Relaxed structures: SiS2

In SiS2, one Si atom in 12 was replaced by Mo, Cd or Pb. All runs used one cell of 36 atoms, in which the atoms and the lattice relaxed.

SiS2 (P21/c), relaxed in vdW-DF3-opt1 (Quantum ESPRESSO):
{"group": "P2_1/c", "cell": {"a": 6.097, "b": 7.786, "c": 5.819, "beta": 103.45}, "sites": [["S", "4e", 0.2331, 0.608, 0.511], ["S", "4e", 0.2569, 0.1371, 0.4975], ["Si", "4e", 0.1249, 0.1353, 0.1214]]}

SiS2 (P21/c), relaxed in r2SCAN+rVV10 (our DFT code):
{"group": "P2_1/c", "cell": {"a": 6.193, "b": 7.811, "c": 5.844, "beta": 103.84}, "sites": [["S", "4e", 0.2286, 0.6066, 0.5117], ["S", "4e", 0.2523, 0.1411, 0.4907], ["Si", "4e", 0.1224, 0.1352, 0.1173]]}

Mo substituting for Si in SiS2 (P21/c), 1 in 12, spin-polarized, relaxed in r2SCAN+D3(BJ) (our DFT code):
36
Lattice="7.6672 0.0415 -5.7891 1.3995 -7.7729 -5.7254 -4.7534 7.7612 -5.6706" pbc="T T T"
Si 4.222 2.859 -13.557
Si 2.263 -1.002 -12.136
S 1.467 0.882 -11.522
S 1.244 -2.722 -11.411
S 4.255 -0.784 -11.401
S 4.428 2.867 -11.433
S 1.261 4.964 -11.372
Si 3.453 1.094 -10.769
Mo -2.736 1.126 -10.69
Si 1.555 -2.781 -9.299
Si 1.553 4.955 -9.256
S 3.756 -6.643 -8.688
S 0.799 -4.68 -8.685
S 7.011 -4.715 -8.709
S 3.581 -2.973 -8.671
S 3.719 1.102 -8.651
S 6.796 -1.106 -8.591
S 0.742 3.077 -8.634
S 0.541 -1.085 -8.506
S -2.625 4.672 -8.451
S 3.542 4.732 -8.513
S 0.592 6.714 -8.532
S -2.43 1.067 -8.426
Si 2.817 -4.856 -8.014
Si 2.738 2.843 -7.921
Si 7.029 -1.08 -6.462
Si 0.833 -1.07 -6.385
S 3.127 -4.839 -5.914
S 6.171 0.789 -5.901
S 0.041 0.816 -5.764
S 3.023 2.783 -5.807
S -0.141 -2.817 -5.65
S 2.832 -0.854 -5.672
S -3.405 6.805 -5.612
Si 2.047 1.04 -5.074
Si 0.141 -2.868 -3.528

Mo substituting for Si in SiS2 (P21/c), 1 in 12, spin-polarized, relaxed in rVV10 (our DFT code):
36
Lattice="7.6502 0.0404 -5.8581 1.4061 -7.8387 -5.7828 -4.7213 7.8223 -5.7078" pbc="T T T"
Si 4.25 2.878 -13.676
Si 2.268 -1.014 -12.261
S 1.474 0.894 -11.624
S 1.236 -2.758 -11.535
S 4.286 -0.8 -11.514
S 4.467 2.899 -11.528
S 1.251 4.987 -11.49
Si 3.486 1.101 -10.859
Mo -2.677 1.119 -10.77
Si 1.549 -2.806 -9.398
Si 1.553 4.994 -9.351
S 3.783 -6.713 -8.755
S 6.978 -4.758 -8.799
S 0.791 -4.726 -8.763
S 3.6 -2.996 -8.759
S 6.761 -1.103 -8.706
S 3.757 1.098 -8.716
S 0.744 3.094 -8.704
S 0.527 -1.082 -8.605
S 3.568 4.775 -8.596
S 0.583 6.779 -8.625
S -2.373 1.063 -8.488
S -2.579 4.713 -8.526
Si 2.835 -4.9 -8.08
Si 2.766 2.864 -7.982
Si 7.001 -1.094 -6.551
Si 0.824 -1.079 -6.458
S 3.147 -4.877 -5.954
S 6.15 0.8 -5.961
S 0.034 0.831 -5.816
S 3.058 2.813 -5.843
S -0.161 -2.852 -5.724
S 2.847 -0.87 -5.729
S -3.357 6.842 -5.66
Si 2.065 1.047 -5.109
Si 0.129 -2.892 -3.577

Mo substituting for Si in SiS2 (P21/c), 1 in 12, spin-polarized, relaxed in r2SCAN+rVV10 (our DFT code):
36
Lattice="7.664 0.0419 -5.7877 1.3943 -7.7845 -5.7297 -4.7602 7.7733 -5.6814" pbc="T T T"
Si 4.212 2.863 -13.567
Si 2.254 -1.004 -12.147
S 1.456 0.883 -11.532
S 1.236 -2.728 -11.422
S 4.248 -0.783 -11.409
S 4.417 2.873 -11.44
S 1.253 4.969 -11.384
Si 3.444 1.097 -10.776
Mo -2.757 1.132 -10.702
Si 1.548 -2.785 -9.308
Si 1.547 4.963 -9.266
S 3.746 -6.655 -8.691
S 0.789 -4.685 -8.693
S 7.006 -4.723 -8.713
S 3.576 -2.979 -8.675
S 3.71 1.103 -8.656
S 6.793 -1.107 -8.595
S 0.733 3.083 -8.643
S 0.535 -1.085 -8.516
S -2.631 4.678 -8.463
S 3.537 4.738 -8.518
S 0.587 6.726 -8.542
S -2.439 1.067 -8.438
Si 2.808 -4.864 -8.017
Si 2.73 2.848 -7.926
Si 7.026 -1.081 -6.463
Si 0.829 -1.071 -6.392
S 3.116 -4.844 -5.915
S 6.16 0.788 -5.902
S 0.033 0.816 -5.77
S 3.016 2.789 -5.809
S -0.144 -2.822 -5.657
S 2.829 -0.854 -5.675
S -3.412 6.822 -5.62
Si 2.041 1.042 -5.076
Si 0.14 -2.873 -3.533

Mo substituting for Si in SiS2 (P21/c), 1 in 12, spin-polarized, relaxed in HSE06+D3(BJ) (our DFT code):
36
Lattice="7.5854 0.0404 -5.7661 1.4066 -7.5842 -5.6737 -4.6627 7.5756 -5.5951" pbc="T T T"
Si 4.245 2.785 -13.409
Si 2.269 -0.981 -12.057
S 1.487 0.886 -11.402
S 1.248 -2.699 -11.349
S 4.253 -0.795 -11.316
S 4.446 2.835 -11.296
S 1.286 4.81 -11.314
Si 3.468 1.068 -10.648
Mo -2.675 1.133 -10.532
Si 1.558 -2.717 -9.245
Si 1.566 4.841 -9.206
S 3.77 -6.526 -8.571
S 0.814 -4.598 -8.593
S 6.95 -4.632 -8.645
S 3.576 -2.88 -8.609
S 6.724 -1.036 -8.58
S 0.767 2.977 -8.551
S 0.544 -1.022 -8.47
S 3.736 1.037 -8.54
S 3.545 4.648 -8.451
S 0.596 6.59 -8.497
S -2.536 4.583 -8.367
S -2.335 0.993 -8.284
Si 2.825 -4.746 -7.915
Si 2.754 2.773 -7.825
Si 6.951 -1.045 -6.461
Si 0.835 -1.048 -6.358
S 6.077 0.799 -5.872
S 3.122 -4.672 -5.825
S 0.058 0.822 -5.7
S 3.034 2.754 -5.719
S -0.142 -2.79 -5.635
S 2.826 -0.865 -5.64
S -3.325 6.655 -5.543
Si 2.057 1.014 -5.002
Si 0.146 -2.797 -3.523

Cd substituting for Si in SiS2 (P21/c), 1 in 12, relaxed in r2SCAN+D3(BJ) (our DFT code):
36
Lattice="8.5332 0.179 -6.0425 1.5872 -7.4379 -5.7514 -4.8051 7.3626 -5.4694" pbc="T T T"
Si 5.108 2.825 -13.389
Si 2.852 -0.957 -12.24
S 4.876 -0.777 -11.575
S 2.111 0.921 -11.554
S 1.723 -2.614 -11.485
S 1.86 4.675 -11.483
S 5.13 2.832 -11.279
Si 4.091 1.039 -10.781
Si 8.522 -2.491 -9.57
Si 2.047 -2.666 -9.362
Si 2.077 4.767 -9.35
S 7.275 -0.933 -8.975
S 7.998 -4.438 -8.916
S 4.093 -2.719 -8.832
S 4.471 -6.337 -8.744
S 1.406 -4.563 -8.65
S 4.315 0.989 -8.661
S 1.315 2.891 -8.681
S 4.066 4.639 -8.571
S 1.015 6.464 -8.613
S 0.907 -1.055 -8.521
S -2.053 1.4 -8.15
Si 3.463 -4.591 -7.994
Si 3.309 2.731 -7.96
S -2.918 4.892 -7.757
Si 7.63 -0.98 -6.846
Si 1.263 -1.045 -6.412
S -3.517 6.042 -6.126
S 3.885 -4.567 -5.978
S 6.915 0.76 -6.038
S 3.566 2.706 -5.846
S 3.273 -0.913 -5.738
S 0.504 0.805 -5.701
S 0.275 -2.821 -5.619
Cd 2.025 -5.782 -5.079
Si 2.55 0.992 -5.083

Cd substituting for Si in SiS2 (P21/c), 1 in 12, relaxed in rVV10 (our DFT code):
36
Lattice="8.429 0.1937 -6.0907 1.5572 -7.5152 -5.7966 -4.7469 7.4452 -5.5292" pbc="T T T"
Si 5.082 2.843 -13.51
Si 2.793 -0.942 -12.356
S 4.841 -0.777 -11.673
S 1.649 -2.625 -11.609
S 2.057 0.957 -11.645
S 1.829 4.721 -11.594
S 5.107 2.885 -11.374
Si 4.064 1.066 -10.864
Cd -2.67 1.487 -10.612
Si 8.403 -2.526 -9.686
Si 1.958 -2.666 -9.457
Si 2.055 4.839 -9.438
S 7.158 -0.946 -9.061
S 7.898 -4.501 -9.012
S 4.028 -2.725 -8.912
S 4.408 -6.387 -8.784
S 1.307 -4.582 -8.731
S 4.3 1.009 -8.72
S 1.278 2.95 -8.741
S 0.993 6.574 -8.712
S 0.825 -1.015 -8.618
S 4.065 4.706 -8.635
S -1.981 1.327 -8.175
Si 3.386 -4.61 -8.05
Si 3.297 2.779 -8.006
S -2.824 4.919 -7.882
Si 7.538 -0.993 -6.914
Si 1.186 -1.025 -6.479
S -3.417 6.09 -6.215
S 6.821 0.773 -6.1
S 3.817 -4.545 -6.011
S 3.559 2.752 -5.868
S 3.222 -0.911 -5.787
S 0.189 -2.837 -5.719
S 0.445 0.85 -5.735
Si 2.515 1.018 -5.105

Cd substituting for Si in SiS2 (P21/c), 1 in 12, relaxed in r2SCAN+rVV10 (our DFT code):
36
Lattice="8.5496 0.1779 -6.0499 1.5929 -7.4352 -5.7561 -4.8126 7.3609 -5.4723" pbc="T T T"
Si 5.118 2.824 -13.399
Si 2.861 -0.96 -12.252
S 4.887 -0.779 -11.586
S 2.119 0.919 -11.563
S 1.733 -2.62 -11.497
S 1.867 4.671 -11.497
S 5.141 2.833 -11.287
Si 4.1 1.037 -10.789
Si 8.54 -2.489 -9.581
Si 2.057 -2.666 -9.37
Si 2.082 4.765 -9.362
S 7.292 -0.928 -8.988
S 8.014 -4.438 -8.924
S 4.104 -2.717 -8.837
S 4.484 -6.338 -8.749
S 1.415 -4.564 -8.654
S 4.325 0.985 -8.666
S 1.321 2.886 -8.691
S 4.073 4.639 -8.581
S 1.018 6.463 -8.623
S 0.914 -1.053 -8.531
S -2.057 1.403 -8.158
Si 3.475 -4.591 -7.997
Si 3.317 2.729 -7.966
S -2.923 4.894 -7.76
Si 7.644 -0.978 -6.856
Si 1.271 -1.047 -6.419
S -3.524 6.047 -6.128
S 3.895 -4.569 -5.979
S 6.922 0.761 -6.045
S 3.572 2.709 -5.849
S 3.283 -0.913 -5.745
S 0.509 0.804 -5.706
S 0.283 -2.826 -5.624
Cd 2.018 -5.766 -5.085
Si 2.557 0.992 -5.086

Cd substituting for Si in SiS2 (P21/c), 1 in 12, relaxed in HSE06+D3(BJ) (our DFT code):
36
Lattice="8.307 0.1478 -5.9904 1.5679 -7.3251 -5.7048 -4.7106 7.2652 -5.4335" pbc="T T T"
Si 4.971 2.76 -13.268
Si 2.766 -0.956 -12.159
S 4.778 -0.783 -11.485
S 2.02 0.9 -11.44
S 1.799 4.56 -11.416
S 5.015 2.815 -11.167
Si 3.994 1.018 -10.673
Cd -2.701 1.517 -10.405
Si 8.296 -2.489 -9.518
Si 1.951 -2.631 -9.309
Si 2.011 4.701 -9.295
S 7.086 -0.912 -8.929
S 7.773 -4.417 -8.826
S 3.988 -2.672 -8.768
S 4.373 -6.263 -8.646
S 1.312 -4.511 -8.569
S 4.231 0.951 -8.564
S 1.253 2.842 -8.596
S 0.955 6.398 -8.572
S 0.827 -1.01 -8.489
S 3.992 4.593 -8.509
S -2.001 1.301 -8.034
Si 3.361 -4.526 -7.911
Si 3.242 2.696 -7.875
S -2.816 4.824 -7.752
Si 7.44 -0.994 -6.815
Si 1.194 -1.029 -6.387
S -3.391 5.952 -6.115
S 6.697 0.73 -6.01
S 3.789 -4.463 -5.903
S 3.497 2.697 -5.769
S 3.198 -0.908 -5.709
S 0.081 4.704 -5.723
S 0.222 -2.807 -5.614
S 0.446 0.809 -5.649
Si 2.482 0.982 -5.028

Pb substituting for Si in SiS2 (P21/c), 1 in 12, relaxed in r2SCAN+D3(BJ) (our DFT code):
36
Lattice="7.5941 0.0519 -5.7403 1.3148 -7.9019 -5.7558 -4.7758 7.8535 -5.7277" pbc="T T T"
Si 4.076 2.899 -13.544
Si 2.148 -1.024 -12.164
S 1.327 0.861 -11.567
S 1.137 -2.749 -11.442
S 4.121 -0.779 -11.385
S 4.254 2.897 -11.417
S 1.174 5.022 -11.371
Pb -2.741 1.127 -10.777
Si 3.298 1.102 -10.777
Si 1.465 -2.822 -9.333
Si 1.487 5.023 -9.26
S 3.509 -3.03 -8.757
S 3.621 -6.733 -8.72
S 6.901 -4.798 -8.682
S 0.713 -4.726 -8.73
S 3.564 1.112 -8.662
S 6.658 -1.189 -8.566
S 0.636 3.157 -8.639
S 0.477 -1.123 -8.507
S -2.698 4.683 -8.533
S 3.466 4.754 -8.497
S 0.583 6.816 -8.534
S -2.463 1.1 -8.311
Si 2.741 -4.904 -8.082
Si 2.626 2.875 -7.926
Si 0.773 -1.111 -6.38
Si 6.943 -1.114 -6.442
S 3.141 -4.725 -6.013
S 6.021 0.74 -5.941
S -0.034 0.771 -5.757
S 2.919 2.786 -5.815
S -3.4 6.731 -5.786
S -0.187 -2.879 -5.673
S 2.767 -0.867 -5.657
Si 1.97 1.03 -5.076
Si 0.084 -2.949 -3.549

Pb substituting for Si in SiS2 (P21/c), 1 in 12, relaxed in rVV10 (our DFT code):
36
Lattice="7.5824 0.0545 -5.8176 1.3234 -7.9564 -5.8162 -4.7339 7.9011 -5.7622" pbc="T T T"
Si 4.121 2.913 -13.66
Si 2.158 -1.032 -12.299
S 1.338 0.874 -11.678
S 1.135 -2.784 -11.577
S 4.154 -0.795 -11.494
S 4.296 2.931 -11.506
S 1.188 5.04 -11.499
Si 3.331 1.109 -10.866
Pb -2.657 1.114 -10.843
Si 1.461 -2.842 -9.442
Si 1.503 5.062 -9.363
S 3.531 -3.042 -8.858
S 3.663 -6.791 -8.789
S 0.714 -4.769 -8.817
S 6.883 -4.842 -8.787
S 6.627 -1.187 -8.698
S 3.604 1.105 -8.727
S 0.648 3.176 -8.716
S 0.465 -1.116 -8.609
S -2.639 4.709 -8.605
S 3.505 4.795 -8.58
S 0.589 6.881 -8.635
S -2.395 1.084 -8.323
Si 2.767 -4.937 -8.154
Si 2.661 2.894 -7.986
Si 0.771 -1.12 -6.457
Si 6.922 -1.118 -6.549
S 3.174 -4.723 -6.069
S 5.993 0.752 -6.029
S 2.961 2.816 -5.851
S -3.337 6.74 -5.86
S -0.201 -2.915 -5.752
S -0.03 0.785 -5.804
S 2.79 -0.886 -5.717
Si 1.999 1.036 -5.11
Si 0.076 -2.974 -3.603

Pb substituting for Si in SiS2 (P21/c), 1 in 12, relaxed in vdW-DF3-opt1 (Quantum ESPRESSO):
36
Lattice="7.4579 0.0493 -5.7136 1.2822 -7.8722 -5.7442 -4.7118 7.8223 -5.7263" pbc="T T T"
Si 3.98 2.885 -13.48
Si 2.082 -1.027 -12.165
S 1.08 -2.783 -11.464
S 1.253 0.864 -11.54
S 1.12 4.968 -11.392
S 4.062 -0.797 -11.348
S 4.18 2.917 -11.341
Pb -2.712 1.115 -10.726
Si 3.232 1.094 -10.721
Si 1.407 -2.815 -9.34
Si 1.441 5.005 -9.269
S 3.565 -6.747 -8.654
S 0.65 -4.727 -8.712
S 3.461 -3.01 -8.734
S 6.731 -4.787 -8.639
S 6.518 -1.142 -8.583
S 3.512 1.071 -8.594
S 0.582 3.131 -8.624
S 0.543 6.824 -8.56
S 0.423 -1.087 -8.535
S -2.643 4.67 -8.533
S 3.427 4.75 -8.474
S -2.441 1.054 -8.241
Si 2.687 -4.893 -8.035
Si 2.58 2.862 -7.878
Si 0.732 -1.108 -6.396
Si 6.813 -1.102 -6.446
S 3.088 -4.668 -5.959
S 5.873 0.751 -5.919
S 2.883 2.808 -5.754
S -3.317 6.696 -5.806
S -0.226 -2.902 -5.707
S -0.076 0.785 -5.746
S 2.737 -0.882 -5.648
Si 1.938 1.024 -5.035
Si 0.063 -2.935 -3.571

Pb substituting for Si in SiS2 (P21/c), 1 in 12, relaxed in r2SCAN+rVV10 (our DFT code):
36
Lattice="7.5839 0.052 -5.7374 1.3086 -7.9121 -5.7587 -4.7787 7.8641 -5.737" pbc="T T T"
Si 4.06 2.902 -13.55
Si 2.136 -1.025 -12.173
S 1.312 0.86 -11.574
S 1.128 -2.756 -11.451
S 4.11 -0.779 -11.389
S 4.238 2.902 -11.42
S 1.165 5.028 -11.381
Pb -2.753 1.131 -10.786
Si 3.284 1.103 -10.781
Si 1.456 -2.825 -9.34
Si 1.479 5.031 -9.267
S 3.501 -3.034 -8.759
S 3.608 -6.744 -8.72
S 6.886 -4.804 -8.682
S 0.702 -4.731 -8.734
S 3.552 1.112 -8.663
S 6.651 -1.188 -8.568
S 0.625 3.163 -8.647
S 0.469 -1.123 -8.515
S -2.701 4.686 -8.544
S 3.458 4.76 -8.5
S 0.577 6.828 -8.542
S -2.473 1.098 -8.318
Si 2.73 -4.91 -8.083
Si 2.615 2.878 -7.929
Si 0.767 -1.112 -6.386
Si 6.936 -1.114 -6.441
S 3.131 -4.728 -6.012
S 6.009 0.741 -5.941
S -0.043 0.772 -5.762
S 2.908 2.792 -5.814
S -3.399 6.744 -5.793
S -0.191 -2.885 -5.679
S 2.762 -0.867 -5.659
Si 1.962 1.032 -5.076
Si 0.083 -2.954 -3.553

Pb substituting for Si in SiS2 (P21/c), 1 in 12, relaxed in HSE06+D3(BJ) (our DFT code):
36
Lattice="7.5229 0.0463 -5.7252 1.3332 -7.7179 -5.7061 -4.68 7.6692 -5.6391" pbc="T T T"
Si 4.105 2.827 -13.397
Si 2.175 -1.01 -12.082
S 1.163 -2.734 -11.378
S 1.37 0.859 -11.448
S 4.14 -0.799 -11.293
S 4.293 2.859 -11.28
S 1.208 4.869 -11.31
Si 3.335 1.07 -10.655
Pb -2.636 1.096 -10.604
Si 1.48 -2.763 -9.276
Si 1.51 4.907 -9.206
S 3.511 -2.94 -8.677
S 3.651 -6.618 -8.604
S 0.739 -4.651 -8.636
S 6.84 -4.708 -8.62
S 6.601 -1.117 -8.568
S 0.677 3.052 -8.556
S 0.49 -1.063 -8.472
S 3.603 1.047 -8.549
S 0.595 6.689 -8.494
S -2.603 4.591 -8.445
S 3.48 4.674 -8.432
S -2.374 1.028 -8.168
Si 2.757 -4.8 -7.977
Si 2.659 2.804 -7.829
Si 6.878 -1.084 -6.452
Si 0.783 -1.086 -6.355
S 3.14 -4.595 -5.913
S 5.968 0.756 -5.91
S -0.186 -2.847 -5.662
S -0.005 0.784 -5.698
S 2.947 2.757 -5.725
S -3.307 6.567 -5.716
S 2.77 -0.877 -5.623
Si 1.991 1.007 -5.004
Si 0.089 -2.876 -3.547
